Relaxed structures: KLaCd2O4

A uniaxial stress strained KLaCd2O4 along [100]. Positive strain is tensile. Indices refer to the conventional cell of the ordered crystal (P4/mmm). The atoms and the rest of the lattice relaxed, so that the only stress is the imposed one.

KLaCd2O4 (P4/mmm), -0.5% uniaxial strain along [100], relaxed in PBEsol (VASP):
{"group": "Pmmm", "cell": {"a": 4.275, "b": 4.309, "c": 6.947}, "sites": [["Cd", "2q", 0, 0, 0.2567], ["K", "1h", 0.5, 0.5, 0.5], ["La", "1f", 0.5, 0.5, 0], ["O", "2r", 0, 0.5, 0.2096], ["O", "2s", 0.5, 0, 0.2093]]}

KLaCd2O4 (P4/mmm), +0.5% uniaxial strain along [100], relaxed in PBEsol (VASP):
{"group": "Pmmm", "cell": {"a": 4.283, "b": 4.318, "c": 6.944}, "sites": [["Cd", "2q", 0, 0, 0.2553], ["K", "1h", 0.5, 0.5, 0.5], ["La", "1f", 0.5, 0.5, 0], ["O", "2r", 0, 0.5, 0.2095], ["O", "2s", 0.5, 0, 0.2093]]}

KLaCd2O4 (P4/mmm), +1% uniaxial strain along [100], relaxed in PBEsol (VASP):
{"group": "Pmmm", "cell": {"a": 4.271, "b": 4.339, "c": 6.942}, "sites": [["Cd", "2q", 0, 0, 0.2548], ["K", "1h", 0.5, 0.5, 0.5], ["La", "1f", 0.5, 0.5, 0], ["O", "2r", 0, 0.5, 0.2095], ["O", "2s", 0.5, 0, 0.2092]]}

KLaCd2O4 (P4/mmm), +1% uniaxial strain along [100], other dimensions held, relaxed in PBEsol (VASP):
{"group": "Pmmm", "cell": {"a": 4.296, "b": 4.339, "c": 6.946}, "sites": [["Cd", "2q", 0, 0, 0.2526], ["K", "1h", 0.5, 0.5, 0.5], ["La", "1f", 0.5, 0.5, 0], ["O", "2r", 0, 0.5, 0.2091], ["O", "2s", 0.5, 0, 0.2091]]}
